Relaxed structures: TiCo3

Films of TiCo3 with (111) faces were cut to different thicknesses. Each has the bulk's composition, and bare surfaces. The in-plane lattice was held at the bulk's, and all atoms relaxed.

The (111) surface of TiCo3 (Pm-3m), 4.1 Å film, spin-polarized, relaxed in PBEsol (Quantum ESPRESSO) (doubtful):
8
Lattice="5.0255 0 0 -2.5127 4.3522 0 0 0 15.0452" pbc="T T F"
Ti 2.513 1.451 6.434
Co 0 1.459 6.587
Co -1.249 3.623 6.587
Co 1.249 3.623 6.587
Co 1.264 0.73 8.458
Co 3.762 0.73 8.458
Co 2.513 2.893 8.458
Ti 0 2.901 8.611
